Trigonal MnCr2GeS6 from first principles

MnCr2GeS6 was built from MnCr2GeS6 (R3) by rearranging the Cr and Ge atoms into a pattern of space group R3.

How was it computed?
The geometry is from r2SCAN (VASP, 500 eV cutoff) under symmetry constraints. Values from PBEsol (VASP) and the machine-learned potential PET-OMat-S follow a separate relaxation.

Computing times, on virtual CPUs of a shared Intel Xeon server
Method | k-points | One run
r2SCAN (VASP) | 6×6×6 | not given
r2SCAN (GPAW) | 6×6×6 | 71 min on 8 CPUs
PBEsol (VASP) | 6×6×6 | not given
r2SCAN-L (VASP) | 6×6×6 | not given
HSE06 (VASP) | 4×4×4 | not given
PET-OMat-S | n/a | under 1 s on 1 CPU
PBEsol+DMFT (w2dynamics) | 6×6×6 | not given
One run is the wall time to compute the 20-atom cell from scratch, at fixed geometry with those k-points, plus any analysis of its bands, orbitals and charges, which differs between methods. DMFT's k-points and times are for primitive cells, which can have fewer atoms, and one run covers its bands and all the iterations of its loop.

r2SCAN tends to overstate a metal's moments. The formation energy's elemental references include antiferromagnetic fcc Mn and the S8 molecule. The density of states is a broadened average over interpolated bands, and can be 20% or more from the value at the Fermi level itself. The spins were started parallel, and another order may lie lower.

Where are the atoms?
Trigonal, R3 (No. 146, hexagonal axes), with a = 6.132 Å, c = 33.000 Å
S 9b (0.3580, 0.0357, 0.1311), 9b (0.0180, 0.3113, 0.2975), 9b (0.3124, 0.3032, 0.0484), 9b (0.0211, 0.6657, 0.2160)
Cr 3a (0, 0, 0.5951), 3a (0, 0, 0.0961), 3a (0, 0, 0.8461), 3a (0, 0, 0.7519)
Ge 3a (0, 0, 0.3519), 3a (0, 0, 0.2500)
Mn 3a (0, 0, 0.9958), 3a (0, 0, 0.4969)

What does the calculation predict?
Property | r2SCAN | PBEsol | PET-OMat-S
Formation energy (eV/atom) | −0.765 | −0.563 | −0.528
Spin moment per atom (μB) | 1.07 | 0.70 | n/a
Volume per atom (Å³) | 17.91 | 16.10 | 17.29
Bulk modulus (GPa) | n/a | n/a | 58
Density of states within 0.4 eV of E_F (states/eV per atom) | 0.29 | 0.45 | n/a

It has no band gap in r2SCAN, and the states at the Fermi level are mainly S p, Mn d and Cr d. Dynamical mean-field theory (PBEsol+DMFT in w2dynamics; U = 4.5 eV and J = 0.7 eV on Cr d; U = 6 eV and J = 0.76 eV on Mn d; a static U of 3 eV on S p) describes the paramagnet at 600 K. Such results depend on U and J, and a gap is typically 0.6 eV off. The paramagnet is an insulator, whose states are 37% Cr and Mn d just below the gap and 50% just above. It has a gap of about 0.3 eV and unscreened d moments of up to 4.3 μB.

What is known of its stability?
At 0 K, PET-OMat-S finds no imaginary vibration in a supercell of 80 atoms.